Relaxed structures: InGaS2

Films of InGaS2 were cut with (001), (010) or (100) faces. Each has the bulk's composition, and bare surfaces. Indices refer to the conventional cell of the ordered crystal (C2/c). The in-plane lattice was held at the bulk's, and all atoms relaxed.

InGaS2 (C2/c), relaxed in r2SCAN (our DFT code):
{"group": "C2/c", "cell": {"a": 9.923, "b": 8.234, "c": 5.992, "beta": 125.67}, "sites": [["Ga", "4e", 0, 0.4876, 0.75], ["In", "4e", 0, 0.0722, 0.25], ["S", "8f", 0.15, 0.3491, 0.6334]]}

InGaS2 (C2/c), relaxed in WC (GPAW):
{"group": "C2/c", "cell": {"a": 9.804, "b": 7.884, "c": 6.018, "beta": 127.59}, "sites": [["Ga", "4e", 0, 0.4888, 0.75], ["In", "4e", 0, 0.0536, 0.25], ["S", "8f", 0.1592, 0.3417, 0.6482]]}

InGaS2 (C2/c), relaxed in r2SCAN+SOC (our DFT code):
{"group": "C2/c", "cell": {"a": 9.922, "b": 8.234, "c": 5.989, "beta": 125.63}, "sites": [["Ga", "4e", 0, 0.4874, 0.75], ["In", "4e", 0, 0.0725, 0.25], ["S", "8f", 0.1499, 0.3491, 0.6331]]}

The (001) surface of InGaS2 (C2/c), 11.9 Å film, relaxed in r2SCAN (our DFT code):
20
Lattice="6.4467 0.0668 0 -1.2539 6.324 0 0 0 23.5678" pbc="T T F"
S 4.123 3.636 6.462
In 0.186 4.645 6.935
Ga 4.882 1.839 7.342
S 0.572 1.155 7.449
S 3.949 0.579 8.924
In 2.549 3.79 9.009
Ga 6.208 0.336 9.431
S 5.53 4.484 9.815
S 0.455 1.211 11.366
In 3.429 1.949 11.784
Ga -0.186 5.367 11.784
S 2.062 5.211 12.202
S 5.481 4.524 13.752
Ga 1.282 4.338 14.137
In 5.411 1.464 14.559
S 1.982 2.177 14.644
S 1.983 5.313 16.119
Ga 3.025 3.348 16.226
In -0.968 5.584 16.632
S 4.939 2.973 17.106

The (001) surface of InGaS2 (C2/c), 11.9 Å film, relaxed in PBEsol (our DFT code):
20
Lattice="6.3098 0.0003 0 -1.2909 6.1764 0 0 0 23.5678" pbc="T T F"
S 3.864 3.607 6.516
In 0.071 4.633 6.984
Ga 4.658 1.839 7.428
S 0.502 1.227 7.514
S 3.738 0.549 9
In 2.26 3.617 9.09
Ga 5.997 0.291 9.477
S 5.33 4.294 9.837
S 0.427 1.252 11.393
In 3.475 2.034 11.784
Ga -0.207 5.268 11.784
S 2.042 5.068 12.175
S 5.307 4.313 13.731
Ga 1.253 4.146 14.091
In 5.273 1.169 14.478
S 1.967 1.988 14.568
Ga 3.042 3.153 16.14
S 2.002 5.136 16.054
In -0.886 5.41 16.584
S 4.934 2.737 17.052

The (001) surface of InGaS2 (C2/c), 11.9 Å film, relaxed in WC (GPAW):
20
Lattice="6.292 -0.0329 0 -1.3198 6.1522 0 0 0 23.5678" pbc="T T F"
S 3.796 3.622 6.496
In 0.027 4.647 6.964
Ga 4.595 1.833 7.422
S 0.479 1.242 7.493
S 3.674 0.531 9.016
In 2.173 3.584 9.087
Ga 5.953 0.265 9.473
S 5.281 4.228 9.826
S 0.421 1.275 11.398
In 3.491 2.051 11.784
Ga -0.227 5.251 11.784
S 2.04 5.04 12.17
S 5.256 4.248 13.742
Ga 1.239 4.095 14.094
In 5.262 1.075 14.48
S 1.966 1.919 14.552
Ga 3.052 3.087 16.146
S 1.995 5.09 16.074
In -0.87 5.377 16.604
S 4.967 2.671 17.072

The (001) surface of InGaS2 (C2/c), 11.9 Å film, relaxed in r2SCAN+SOC (our DFT code):
20
Lattice="6.4454 0.0672 0 -1.2532 6.3228 0 0 0 23.5678" pbc="T T F"
S 4.125 3.637 6.464
In 0.188 4.642 6.942
Ga 4.882 1.838 7.341
S 0.573 1.152 7.448
S 3.948 0.578 8.923
In 2.551 3.79 9.007
Ga 6.207 0.336 9.431
S 5.529 4.483 9.816
S 0.456 1.211 11.366
In 3.428 1.947 11.784
Ga -0.185 5.366 11.784
S 2.062 5.211 12.202
S 5.479 4.523 13.752
Ga 1.282 4.338 14.137
In 5.41 1.466 14.561
S 1.981 2.177 14.644
S 1.98 5.313 16.12
Ga 3.023 3.349 16.227
In -0.97 5.583 16.626
S 4.939 2.976 17.104

The (010) surface of InGaS2 (C2/c), 11.9 Å film, relaxed in r2SCAN (our DFT code):
24
Lattice="8.0647 -0.0564 0 -0.1108 5.9905 0 0 0 23.4332" pbc="T T F"
S 1.243 3.056 6.576
S 6.655 5.874 6.576
Ga -0.028 1.498 7.596
Ga -0.083 4.493 7.731
In 4.005 1.469 7.875
In 3.949 4.465 7.967
S 1.263 0.064 8.931
S 6.746 2.875 8.931
S 5.211 -0.019 10.435
S 2.798 2.958 10.435
In -0.028 1.498 11.101
Ga 4.005 1.469 11.694
Ga 3.949 4.465 11.739
In -0.083 4.493 12.332
S 5.156 2.976 12.999
S 2.743 5.953 12.999
S 1.208 3.06 14.502
S 6.691 5.87 14.502
In 4.005 1.469 15.467
In 3.949 4.465 15.558
Ga -0.028 1.498 15.702
Ga -0.083 4.493 15.837
S 1.299 0.06 16.857
S 6.711 2.878 16.857

The (010) surface of InGaS2 (C2/c), 11.9 Å film, relaxed in PBEsol (our DFT code):
24
Lattice="7.817 0.0001 0 -0.0654 5.9854 0 0 0 23.4332" pbc="T T F"
S 1.258 3.04 6.683
S 6.461 5.939 6.683
Ga -0.016 1.496 7.729
In 3.892 1.496 7.922
Ga -0.049 4.489 7.852
In 3.859 4.489 8.046
S 1.268 0.05 9.055
S 6.517 2.943 9.055
S 5.103 0.001 10.44
S 2.681 2.992 10.44
In -0.016 1.496 11.227
Ga 3.892 1.496 11.691
Ga 3.859 4.489 11.742
In -0.049 4.489 12.206
S 5.071 2.994 12.993
S 2.648 5.985 12.993
S 1.235 3.043 14.378
S 6.484 5.935 14.378
In 3.892 1.496 15.387
In 3.859 4.489 15.511
Ga -0.016 1.496 15.581
Ga -0.049 4.489 15.704
S 1.291 0.047 16.75
S 6.493 2.946 16.75

The (010) surface of InGaS2 (C2/c), 11.9 Å film, relaxed in WC (GPAW):
24
Lattice="7.7696 0.0228 0 -0.0477 6.0186 0 0 0 23.4332" pbc="T T F"
S 1.274 3.054 6.671
S 6.424 5.996 6.671
Ga -0.012 1.505 7.737
In 3.873 1.516 7.918
Ga -0.036 4.514 7.861
In 3.849 4.525 8.046
S 1.274 0.049 9.077
S 6.472 2.983 9.077
S 2.654 3.024 10.429
S 5.044 6.027 10.429
In -0.012 1.505 11.252
Ga 3.873 1.516 11.69
Ga 3.849 4.525 11.743
In -0.036 4.514 12.181
S 2.678 0.015 13.004
S 5.068 3.017 13.004
S 1.25 3.059 14.356
S 6.448 5.992 14.356
In 3.873 1.516 15.387
In 3.849 4.525 15.515
Ga -0.012 1.505 15.572
Ga -0.036 4.514 15.696
S 1.298 0.045 16.763
S 6.448 2.987 16.763

The (010) surface of InGaS2 (C2/c), 11.9 Å film, relaxed in r2SCAN+SOC (our DFT code):
24
Lattice="8.0677 -0.0591 0 -0.1128 5.9879 0 0 0 23.4332" pbc="T T F"
S 1.242 3.056 6.576
S 6.656 5.867 6.576
Ga -0.028 1.497 7.595
Ga -0.085 4.491 7.732
In 4.006 1.467 7.885
In 3.949 4.461 7.959
S 1.263 0.066 8.932
S 6.749 2.869 8.932
S 5.212 -0.019 10.434
S 2.799 2.954 10.434
In -0.028 1.497 11.1
Ga 4.006 1.467 11.695
Ga 3.949 4.461 11.738
In -0.085 4.491 12.333
S 5.156 2.975 12.999
S 2.743 5.948 12.999
S 1.206 3.06 14.501
S 6.692 5.863 14.501
In 4.006 1.467 15.474
In 3.949 4.461 15.548
Ga -0.028 1.497 15.701
Ga -0.085 4.491 15.838
S 1.299 0.062 16.857
S 6.712 2.873 16.857

The (100) surface of InGaS2 (C2/c), 11.7 Å film, relaxed in r2SCAN (our DFT code):
24
Lattice="8.2345 0 0 0 5.9914 0 0 0 23.2623" pbc="T T F"
S 1.286 2.9 6.698
S 6.948 5.896 6.698
In 3.807 2.932 7.771
In 4.428 5.928 7.771
Ga 0.008 1.397 7.865
Ga 8.226 4.393 7.865
S 6.953 2.895 9.04
S 1.282 5.89 9.04
S 2.902 2.859 10.394
S 5.333 5.855 10.394
In 0.45 1.412 11.631
Ga 4.204 1.412 11.631
Ga 4.031 4.408 11.631
In 7.785 4.408 11.631
S 5.333 2.961 12.868
S 2.902 5.957 12.868
S 1.282 2.925 14.223
S 6.953 5.921 14.223
Ga 0.008 1.428 15.397
Ga 8.226 4.423 15.397
In 4.428 2.888 15.492
In 3.807 5.884 15.492
S 6.948 2.92 16.564
S 1.286 5.915 16.564

The (100) surface of InGaS2 (C2/c), 11.7 Å film, relaxed in PBEsol (our DFT code):
24
Lattice="7.9587 0 0 0 5.9857 0 0 0 23.2623" pbc="T T F"
S 1.252 2.897 6.721
S 6.707 5.89 6.721
Ga 0.004 1.398 7.914
In 3.727 2.909 7.863
Ga 7.954 4.391 7.914
In 4.232 5.902 7.863
S 6.683 2.894 9.115
S 1.276 5.887 9.115
S 2.74 2.886 10.407
S 5.219 5.878 10.407
In 0.159 1.411 11.631
Ga 4.015 1.411 11.631
Ga 3.944 4.404 11.631
In 7.799 4.404 11.631
S 5.219 2.929 12.856
S 2.74 5.922 12.856
S 1.276 2.921 14.147
S 6.683 5.914 14.147
Ga 0.004 1.424 15.349
Ga 7.954 4.417 15.349
In 4.232 2.906 15.399
In 3.727 5.899 15.399
S 6.707 2.917 16.541
S 1.252 5.91 16.541

The (100) surface of InGaS2 (C2/c), 11.7 Å film, relaxed in WC (GPAW):
24
Lattice="7.8847 0 0 0 6.0192 0 0 0 23.2623" pbc="T T F"
S 1.253 2.914 6.694
S 6.631 5.924 6.694
Ga 0.002 1.408 7.905
In 3.717 2.917 7.865
Ga 7.883 4.418 7.905
In 4.168 5.926 7.865
S 6.605 2.913 9.13
S 1.28 5.922 9.13
S 2.693 2.911 10.392
S 5.192 5.92 10.392
In 0.09 1.419 11.631
Ga 3.963 1.419 11.631
Ga 3.922 4.428 11.631
In 7.794 4.428 11.631
S 5.192 2.937 12.87
S 2.693 5.946 12.87
S 1.28 2.935 14.133
S 6.605 5.944 14.133
Ga 0.002 1.43 15.357
In 4.168 2.931 15.397
Ga 7.883 4.439 15.357
In 3.717 5.94 15.397
S 6.631 2.933 16.568
S 1.253 5.943 16.568

The (100) surface of InGaS2 (C2/c), 11.7 Å film, relaxed in r2SCAN+SOC (our DFT code):
24
Lattice="8.2336 0 0 0 5.9888 0 0 0 23.2623" pbc="T T F"
S 1.286 2.901 6.699
S 6.947 5.895 6.699
In 3.804 2.932 7.772
In 4.429 5.927 7.772
Ga 0.008 1.398 7.867
Ga 8.225 4.392 7.867
S 6.952 2.895 9.041
S 1.282 5.889 9.041
S 2.901 2.858 10.394
S 5.333 5.853 10.394
In 0.446 1.412 11.631
Ga 4.203 1.412 11.631
Ga 4.031 4.406 11.631
In 7.788 4.406 11.631
S 5.333 2.959 12.868
S 2.901 5.954 12.868
S 1.282 2.923 14.221
S 6.952 5.917 14.221
Ga 0.008 1.426 15.395
Ga 8.225 4.42 15.395
In 4.429 2.885 15.491
In 3.804 5.88 15.491
S 6.947 2.917 16.563
S 1.286 5.911 16.563
